Computed properties of ScTiAg2 (Pmma)

This crystal was derived from ScTiPt2 (Pmma) by replacing Pt by Ag.

Structure relaxed by PBEsol in our DFT code. Also run on that structure: r2SCAN (VASP). Relaxed separately: the hybrid HSE06 (our DFT code) and the machine-learned potential SevenNet-l3i5.

Computing times, on virtual CPUs of a shared Intel Xeon server
Method | k-points | One run
PBEsol (our DFT code) | 5×12×5 | 2.1 min on 1 CPU
r2SCAN (VASP) | 5×12×5 | not given
HSE06 (our DFT code) | 4×10×4 | 1.7 min on 8 CPUs
SevenNet-l3i5 | n/a | under 1 s on 1 CPU
One run is the wall time to compute the 8-atom cell from scratch, at fixed geometry with those k-points, plus any analysis of its bands, orbitals and charges, which differs between methods.

A machine-learned potential finds that this structure, once disturbed, distorts and gains at least 7 meV per atom. HSE06 tends to make a metal's bands too wide and its moments too large, so a GGA is often nearer to measurement. The density of states is a broadened average over interpolated bands, and can be 20% or more from the value at the Fermi level itself. The spins were started parallel, and another order may lie lower.

Formation energy (eV/atom): PBEsol gives −0.077, SevenNet-l3i5 gives −0.080
Spin moment per atom (μB): PBEsol gives 0.22, HSE06 gives 0.41, r2SCAN gives 0.37
Volume per atom (Å³): PBEsol gives 17.98, SevenNet-l3i5 gives 18.98
Bulk modulus (GPa): SevenNet-l3i5 gives 101
Density of states at E_F (states/eV per atom): PBEsol gives 1.11, HSE06 gives 0.51, r2SCAN gives 0.86

It has no band gap in PBEsol, and the states at the Fermi level are mainly Ti d and Sc d. It has none in HSE06 either. In Quantum ESPRESSO, PBEsol converged to another spin state.

At 0 K, SevenNet-l3i5 finds it unstable, with imaginary vibration in a supercell of 16 atoms (down to 64i cm⁻¹).

The crystal is orthorhombic (Pmma). Its primitive cell in POSCAR format:
ScTiAg2
1.0
6.8067 0 0
0 3.1474 0
0 0 6.7128
Sc Ti Ag
2 2 4
Direct
0.25 0 0.0151
0.75 0 0.9849
0.25 0 0.4721
0.75 0 0.5279
0.0308 0.5 0.7313
0.9692 0.5 0.2687
0.4692 0.5 0.7313
0.5308 0.5 0.2687